Relaxed structures: Mg2SnO4

Films of Mg2SnO4 with (100) faces were cut to different thicknesses. Each has the bulk's composition, and bare surfaces. Indices refer to the conventional cell of the ordered crystal (Pbam). The in-plane lattice was held at the bulk's, and all atoms relaxed.

The (100) surface of Mg2SnO4 (Pbam), 5.2 Å film, relaxed in PBE:
14
Lattice="9.9387 0 0 0 3.1094 0 0 0 17.9144" pbc="T T F"
O 8.169 0 6.586
O 1.016 1.555 6.715
Mg 7.339 1.555 7.401
Sn 9.912 0 7.634
Mg 2.517 1.555 7.957
O 6.68 0 8.947
O 9.091 1.555 8.859
O 1.711 0 8.968
O 4.121 1.555 9.056
Mg 7.486 1.555 9.958
Sn 4.943 0 10.28
Mg 2.37 1.555 10.513
O 5.985 1.555 11.2
O 3.199 0 11.328

The (100) surface of Mg2SnO4 (Pbam), 7.8 Å film, relaxed in PBE:
21
Lattice="9.9387 0 0 0 3.1094 0 0 0 20.5215" pbc="T T F"
O 1.066 1.555 6.583
O 8.071 0 6.657
Sn 9.924 0 7.478
Mg 7.346 1.555 7.629
Mg 2.609 1.555 7.815
O 9.205 1.555 8.739
O 1.807 0 8.806
O 4.181 1.555 9.048
O 6.761 0 9.17
Mg 7.911 1.555 10.228
Sn 4.969 0 10.261
Mg 2.028 1.555 10.293
O 3.177 0 11.351
O 5.758 1.555 11.474
O 8.131 0 11.715
O 0.733 1.555 11.782
Mg 7.329 1.555 12.706
Mg 2.593 1.555 12.892
Sn 0.014 0 13.044
O 1.867 0 13.865
O 8.873 1.555 13.939

The (100) surface of Mg2SnO4 (Pbam), 10.4 Å film, relaxed in PBE:
28
Lattice="9.9387 0 0 0 3.1094 0 0 0 23.1285" pbc="T T F"
O 1.015 1.555 6.617
O 8.059 0 6.78
Sn 9.907 0 7.548
Mg 2.62 1.555 7.764
Mg 7.335 1.555 7.787
O 1.823 0 8.789
O 4.31 1.555 8.774
O 9.29 1.555 8.912
O 6.832 0 9.241
Sn 4.928 0 10.076
Mg 1.754 1.555 10.223
Mg 7.911 1.555 10.435
O 3.117 0 11.211
O 5.639 1.555 11.285
O 0.67 1.555 11.843
O 8.086 0 11.917
Mg 2.942 1.555 12.693
Mg 6.723 1.555 12.905
Sn 9.897 0 13.052
O 1.863 0 13.887
O 4.321 1.555 14.217
O 6.792 0 14.339
O 9.279 1.555 14.354
Mg 2.366 1.555 15.341
Mg 7.589 1.555 15.365
Sn 4.937 0 15.581
O 3.09 0 16.349
O 5.985 1.555 16.512

The (100) surface of Mg2SnO4 (Pbam), 13.0 Å film, relaxed in PBE:
35
Lattice="9.9387 0 0 0 3.1094 0 0 0 25.7355" pbc="T T F"
O 1.024 1.555 6.6
O 8.072 0 6.675
Sn 9.899 0 7.523
Mg 7.35 1.555 7.664
Mg 2.587 1.555 7.771
O 1.818 0 8.804
O 9.196 1.555 8.803
O 4.134 1.555 9.029
O 6.755 0 9.114
Sn 4.998 0 10.189
Mg 2.093 1.555 10.243
Mg 7.862 1.555 10.323
O 5.816 1.555 11.33
O 3.232 0 11.362
O 8.176 0 11.733
O 0.889 1.555 11.797
Mg 2.898 1.555 12.8
Sn 0 0 12.868
Mg 7.041 1.555 12.935
O 9.05 1.555 13.939
O 1.763 0 14.002
O 6.707 0 14.373
O 4.122 1.555 14.406
Mg 2.077 1.555 15.412
Sn 4.941 0 15.547
Mg 7.846 1.555 15.493
O 3.184 0 16.621
O 5.805 1.555 16.707
O 8.121 0 16.931
O 0.742 1.555 16.932
Mg 7.352 1.555 17.965
Mg 2.588 1.555 18.072
Sn 0.04 0 18.213
O 1.866 0 19.06
O 8.915 1.555 19.136
